Ta2MnIr2NiZn2 (P-4m2)

This crystal was built from Ta2FeIr2NiZn2 (P-4m2) by replacing Fe by Mn.

PBEsol: plane-wave DFT (VASP), gave the structure
PET-OMat-S: machine-learned potential, relaxed for itself

Computing times, on virtual CPUs of a shared Intel Xeon server
Method | k-points | One run
PBEsol (VASP) | 9×9×5 | not given
r2SCAN (GPAW) | 9×9×5 | 4.3 min on 8 CPUs
PET-OMat-S | n/a | under 1 s on 1 CPU
PBEsol+DMFT (w2dynamics) | 10×10×8 | not given
One run is the wall time to compute the 8-atom cell from scratch, at fixed geometry with those k-points, plus any analysis of its bands, orbitals and charges, which differs between methods. DMFT's k-points and times are for primitive cells, which can have fewer atoms, and one run covers its bands and all the iterations of its loop.

The properties listed below are for a state with no moment on Mn or Ni. The formation energy's elemental references include antiferromagnetic fcc Mn. The density of states is a broadened average over interpolated bands, and can be 20% or more from the value at the Fermi level itself.

The crystal is tetragonal (P-4m2). Its primitive cell in extended XYZ format, in Å:
8
Lattice="4.2539 0 0 0 4.2539 0 0 0 6.1209" pbc="T T T"
Mn 0 0 0
Ni 2.127 2.127 3.06
Zn 0 2.127 4.58
Zn 2.127 0 1.541
Ta 0 2.127 1.498
Ta 2.127 0 4.623
Ir 2.127 2.127 0
Ir 0 0 3.06

Method | Formation energy (eV/atom) | Volume per atom (Å³) | Bulk modulus (GPa) | Density of states at E_F (states/eV per atom)
PBEsol | −0.373 | 13.85 | n/a | 0.42
PET-OMat-S | −0.373 | 14.32 | 216 | n/a

It has no band gap in PBEsol, and the states at the Fermi level are mainly Mn d, Ni d and Ir d. Dynamical mean-field theory (PBEsol+DMFT in w2dynamics; U = 6 eV and J = 0.76 eV on Mn d; U = 8.5 eV and J = 0.93 eV on Ni d) describes the paramagnet at 600 K. Such results depend on U and J. The paramagnet is a Fermi liquid. It has a mass enhancement of 1.3 and no large unscreened d moment.

At 0 K, PET-OMat-S finds no imaginary vibration in a supercell of 64 atoms.